Relaxed structures: In2Ga2P3Sb

Shear strain was applied to In2Ga2P3Sb between [001] and [010]. The strain is the decrease of the right angle between them, in hundredths of a radian. Indices refer to the conventional cell of the ordered crystal (Amm2). Only the atoms relaxed in the strained cells.

In2Ga2P3Sb (Amm2), +1.5% shear strain between [001] and [010], relaxed in PBEsol (VASP):
{"group": "Pm", "cell": {"a": 7.118, "b": 4.085, "c": 7.22, "beta": 109.65}, "sites": [["Ga", "1b", 0.5089, 0.5, 0.0204], ["Ga", "1b", 0.9803, 0.5, 0.4917], ["In", "1a", 0.5135, 0, 0.4823], ["In", "1a", 0.9967, 0, 0.9995], ["P", "1a", 0.383, 0, 0.1136], ["P", "1a", 0.8864, 0, 0.6167], ["P", "1b", 0.865, 0.5, 0.1379], ["Sb", "1b", 0.3661, 0.5, 0.638]]}

In2Ga2P3Sb (Amm2), +3% shear strain between [001] and [010], relaxed in PBEsol (VASP):
{"group": "Pm", "cell": {"a": 7.068, "b": 4.085, "c": 7.27, "beta": 109.65}, "sites": [["Ga", "1b", 0.5092, 0.5, 0.0207], ["Ga", "1b", 0.9806, 0.5, 0.492], ["In", "1a", 0.5112, 0, 0.4801], ["In", "1a", 0.9949, 0, 0.9977], ["P", "1a", 0.3829, 0, 0.1135], ["P", "1a", 0.8863, 0, 0.6166], ["P", "1b", 0.8667, 0.5, 0.1394], ["Sb", "1b", 0.3682, 0.5, 0.6399]]}

In2Ga2P3Sb (Amm2), +4.5% shear strain between [001] and [010], relaxed in PBEsol (VASP):
{"group": "Pm", "cell": {"a": 7.017, "b": 4.085, "c": 7.321, "beta": 109.66}, "sites": [["Ga", "1b", 0.5095, 0.5, 0.0209], ["Ga", "1b", 0.981, 0.5, 0.4926], ["In", "1a", 0.5089, 0, 0.4779], ["In", "1a", 0.9928, 0, 0.9961], ["P", "1a", 0.3827, 0, 0.1134], ["P", "1a", 0.8862, 0, 0.6165], ["P", "1b", 0.8684, 0.5, 0.141], ["Sb", "1b", 0.3705, 0.5, 0.6417]]}
